Relaxed structures: WPtS3Te

One point defect at a time was put into WPtS3Te: Pt-on-W antisite; S-on-Pt antisite; Pt interstitial. The perfect cell has 24 atoms. Its lattice was held, and the atoms relaxed.

WPtS3Te (P3m1), relaxed in rev-vdW-DF2 (Quantum ESPRESSO):
{"group": "P3m1", "cell": {"a": 3.388, "c": 12.366}, "sites": [["Pt", "1a", 0, 0, 0.7646], ["S", "1a", 0, 0, 0.1084], ["S", "1c", "2/3", "1/3", 0.6418], ["S", "1c", "2/3", "1/3", 0.8774], ["Te", "1a", 0, 0, 0.3812], ["W", "1c", "2/3", "1/3", 0.2267]]}

A neutral Pt-on-W antisite in WPtS3Te (P3m1), 24-atom cell, relaxed in rev-vdW-DF2 (Quantum ESPRESSO):
{"group": "P3m1", "cell": {"a": 6.777, "c": 12.366}, "sites": [["Pt", "1a", 0, 0, 0.7592], ["Pt", "1b", "1/3", "2/3", 0.2366], ["Pt", "3d", 0.5009, 0.0017, 0.7569], ["S", "1a", 0, 0, 0.11], ["S", "1b", "1/3", "2/3", 0.6381], ["S", "1b", "1/3", "2/3", 0.8737], ["S", "3d", 0.0027, 0.5014, 0.1136], ["S", "3d", 0.3278, 0.1639, 0.6398], ["S", "3d", 0.3382, 0.1691, 0.876], ["Te", "1a", 0, 0, 0.3768], ["Te", "3d", 0.5069, 0.0138, 0.3911], ["W", "3d", 0.3417, 0.1708, 0.2245]]}

A neutral S-on-Pt antisite in WPtS3Te (P3m1), 24-atom cell, relaxed in rev-vdW-DF2 (Quantum ESPRESSO):
{"group": "P3m1", "cell": {"a": 6.777, "c": 12.366}, "sites": [["Pt", "3d", 0.1685, 0.3371, 0.7604], ["S", "1a", 0, 0, 0.6392], ["S", "1a", 0, 0, 0.8735], ["S", "1c", "2/3", "1/3", 0.111], ["S", "1c", "2/3", "1/3", 0.7588], ["S", "3d", 0.0071, 0.5035, 0.6389], ["S", "3d", 0.0113, 0.5057, 0.8778], ["S", "3d", 0.1662, 0.3324, 0.111], ["Te", "1c", "2/3", "1/3", 0.3835], ["Te", "3d", 0.1669, 0.3338, 0.384], ["W", "1a", 0, 0, 0.2299], ["W", "3d", 0.0004, 0.5002, 0.2291]]}

A neutral Pt interstitial in WPtS3Te (P3m1), 24-atom cell, relaxed in rev-vdW-DF2 (Quantum ESPRESSO):
{"group": "P3m1", "cell": {"a": 6.777, "c": 12.366}, "sites": [["Pt", "1a", 0, 0, 0.5288], ["Pt", "1b", "1/3", "2/3", 0.8423], ["Pt", "3d", 0.3532, 0.1766, 0.7675], ["S", "1b", "1/3", "2/3", 0.101], ["S", "1c", "2/3", "1/3", 0.6415], ["S", "1c", "2/3", "1/3", 0.8887], ["S", "3d", 0.1463, 0.2925, 0.8807], ["S", "3d", 0.1613, 0.3226, 0.636], ["S", "3d", 0.3332, 0.1666, 0.0997], ["Te", "1b", "1/3", "2/3", 0.3761], ["Te", "3d", 0.3336, 0.1668, 0.3703], ["W", "1c", "2/3", "1/3", 0.2156], ["W", "3d", 0.1681, 0.3362, 0.2183]]}
